Relaxed structures: ScCuS2

In ScCuS2, every S atom was replaced by O, Se or Te. Each began in the structure of ScCuS2, and the atoms and the lattice relaxed within its symmetry.

ScCuS2 (P-421m), relaxed in GAM (VASP):
{"group": "P-42_1m", "cell": {"a": 6.127, "c": 3.942}, "sites": [["Cu", "2a", 0, 0, 0], ["S", "4e", 0.2003, 0.7003, 0.25], ["Sc", "2c", 0, 0.5, 0.7645]]}

ScCuS2 (P-421m), relaxed in optB88-vdW (VASP):
{"group": "P-42_1m", "cell": {"a": 6.009, "c": 3.944}, "sites": [["Cu", "2a", 0, 0, 0], ["S", "4e", 0.2008, 0.7008, 0.2634], ["Sc", "2c", 0, 0.5, 0.776]]}

ScCuS2 (P-421m), relaxed in r2SCAN+D3(BJ) (our DFT code):
{"group": "P-42_1m", "cell": {"a": 5.96, "c": 3.912}, "sites": [["Cu", "2a", 0, 0, 0], ["S", "4e", 0.2009, 0.7009, 0.2582], ["Sc", "2c", 0, 0.5, 0.7687]]}

ScCuO2 (P-421m), relaxed in r2SCAN (our DFT code):
{"group": "P-42_1m", "cell": {"a": 5.206, "c": 3.216}, "sites": [["Cu", "2a", 0, 0, 0], ["O", "4e", 0.1948, 0.6948, 0.2347], ["Sc", "2c", 0, 0.5, 0.7094]]}

ScCuO2 (P-421m), relaxed in PBEsol (our DFT code):
{"group": "P-42_1m", "cell": {"a": 5.171, "c": 3.212}, "sites": [["Cu", "2a", 0, 0, 0], ["O", "4e", 0.1952, 0.6952, 0.2347], ["Sc", "2c", 0, 0.5, 0.7092]]}

ScCuO2 (P-421m), relaxed in GAM (VASP):
{"group": "P-42_1m", "cell": {"a": 5.353, "c": 3.236}, "sites": [["Cu", "2a", 0, 0, 0], ["O", "4e", 0.1913, 0.6913, 0.2364], ["Sc", "2c", 0, 0.5, 0.7034]]}

ScCuO2 (P-421m), relaxed in optB88-vdW (VASP):
{"group": "P-42_1m", "cell": {"a": 5.241, "c": 3.233}, "sites": [["Cu", "2a", 0, 0, 0], ["O", "4e", 0.1946, 0.6946, 0.2377], ["Sc", "2c", 0, 0.5, 0.7112]]}

ScCuO2 (P-421m), relaxed in r2SCAN+D3(BJ) (our DFT code):
{"group": "P-42_1m", "cell": {"a": 5.185, "c": 3.202}, "sites": [["Cu", "2a", 0, 0, 0], ["O", "4e", 0.1952, 0.6952, 0.2361], ["Sc", "2c", 0, 0.5, 0.711]]}

ScCuO2 (P-421m), relaxed in HSE06 (our DFT code):
{"group": "P-42_1m", "cell": {"a": 5.227, "c": 3.197}, "sites": [["Cu", "2a", 0, 0, 0], ["O", "4e", 0.1932, 0.6932, 0.2387], ["Sc", "2c", 0, 0.5, 0.7134]]}

ScCuSe2 (P-421m), relaxed in PBEsol (our DFT code):
{"group": "P-42_1m", "cell": {"a": 6.101, "c": 4.176}, "sites": [["Cu", "2a", 0, 0, 0], ["Sc", "2c", 0, 0.5, 0.8031], ["Se", "4e", 0.2014, 0.7014, 0.2804]]}

ScCuSe2 (P-421m), relaxed in GAM (VASP):
{"group": "P-42_1m", "cell": {"a": 6.418, "c": 4.23}, "sites": [["Cu", "2a", 0, 0, 0], ["Sc", "2c", 0, 0.5, 0.7967], ["Se", "4e", 0.2012, 0.7012, 0.2647]]}

ScCuSe2 (P-421m), relaxed in optB88-vdW (VASP):
{"group": "P-42_1m", "cell": {"a": 6.251, "c": 4.179}, "sites": [["Cu", "2a", 0, 0, 0], ["Sc", "2c", 0, 0.5, 0.7957], ["Se", "4e", 0.2014, 0.7014, 0.2761]]}

ScCuSe2 (P-421m), relaxed in r2SCAN+D3(BJ) (our DFT code):
{"group": "P-42_1m", "cell": {"a": 6.196, "c": 4.13}, "sites": [["Cu", "2a", 0, 0, 0], ["Sc", "2c", 0, 0.5, 0.7873], ["Se", "4e", 0.2013, 0.7013, 0.2705]]}

ScCuSe2 (P-421m), relaxed in HSE06 (our DFT code):
{"group": "P-42_1m", "cell": {"a": 6.276, "c": 4.133}, "sites": [["Cu", "2a", 0, 0, 0], ["Sc", "2c", 0, 0.5, 0.7829], ["Se", "4e", 0.2007, 0.7007, 0.2678]]}

ScCuTe2 (P-421m), relaxed in PBEsol (our DFT code):
{"group": "P-42_1m", "cell": {"a": 6.441, "c": 4.598}, "sites": [["Cu", "2a", 0, 0, 0], ["Sc", "2c", 0, 0.5, 0.8123], ["Te", "4e", 0.1998, 0.6998, 0.2895]]}

ScCuTe2 (P-421m), relaxed in GAM (VASP):
{"group": "P-42_1m", "cell": {"a": 6.768, "c": 4.737}, "sites": [["Cu", "2a", 0, 0, 0], ["Sc", "2c", 0, 0.5, 0.8184], ["Te", "4e", 0.2016, 0.7016, 0.274]]}

ScCuTe2 (P-421m), relaxed in optB88-vdW (VASP):
{"group": "P-42_1m", "cell": {"a": 6.632, "c": 4.583}, "sites": [["Cu", "2a", 0, 0, 0], ["Sc", "2c", 0, 0.5, 0.8033], ["Te", "4e", 0.2005, 0.7005, 0.2829]]}

ScCuTe2 (P-421m), relaxed in r2SCAN+D3(BJ) (our DFT code):
{"group": "P-42_1m", "cell": {"a": 6.579, "c": 4.541}, "sites": [["Cu", "2a", 0, 0, 0], ["Sc", "2c", 0, 0.5, 0.7963], ["Te", "4e", 0.2003, 0.7003, 0.2779]]}

ScCuTe2 (P-421m), relaxed in HSE06 (our DFT code):
{"group": "P-42_1m", "cell": {"a": 6.672, "c": 4.531}, "sites": [["Cu", "2a", 0, 0, 0], ["Sc", "2c", 0, 0.5, 0.7898], ["Te", "4e", 0.1998, 0.6997, 0.2745]]}

ScCuSe2 (P-421m), held on the lattice of ScCuS2, relaxed in r2SCAN (our DFT code):
{"group": "P-42_1m", "cell": {"a": 5.994, "c": 3.943}, "sites": [["Cu", "2a", 0, 0, 0], ["Sc", "2c", 0, 0.5, 0.8075], ["Se", "4e", 0.2039, 0.7039, 0.292]]}

ScCuSe2 (P-421m), held on the lattice of ScCuS2, relaxed in PBEsol (our DFT code):
{"group": "P-42_1m", "cell": {"a": 5.89, "c": 3.934}, "sites": [["Cu", "2a", 0, 0, 0], ["Sc", "2c", 0, 0.5, 0.8252], ["Se", "4e", 0.2053, 0.7053, 0.3064]]}

ScCuSe2 (P-421m), held on the lattice of ScCuS2, relaxed in GAM (VASP):
{"group": "P-42_1m", "cell": {"a": 6.128, "c": 3.942}, "sites": [["Cu", "2a", 0, 0, 0], ["Sc", "2c", 0, 0.5, 0.8178], ["Se", "4e", 0.2055, 0.7055, 0.2946]]}

ScCuSe2 (P-421m), held on the lattice of ScCuS2, relaxed in optB88-vdW (VASP):
{"group": "P-42_1m", "cell": {"a": 6.008, "c": 3.945}, "sites": [["Cu", "2a", 0, 0, 0], ["Sc", "2c", 0, 0.5, 0.8191], ["Se", "4e", 0.205, 0.705, 0.302]]}

ScCuSe2 (P-421m), held on the lattice of ScCuS2, relaxed in r2SCAN+D3(BJ) (our DFT code):
{"group": "P-42_1m", "cell": {"a": 5.96, "c": 3.912}, "sites": [["Cu", "2a", 0, 0, 0], ["Sc", "2c", 0, 0.5, 0.8115], ["Se", "4e", 0.2045, 0.7045, 0.2958]]}

ScCuSe2 (P-421m), held on the lattice of ScCuS2, relaxed in HSE06 (our DFT code):
{"group": "P-42_1m", "cell": {"a": 6.028, "c": 3.917}, "sites": [["Cu", "2a", 0, 0, 0], ["Sc", "2c", 0, 0.5, 0.8086], ["Se", "4e", 0.2043, 0.7043, 0.2943]]}
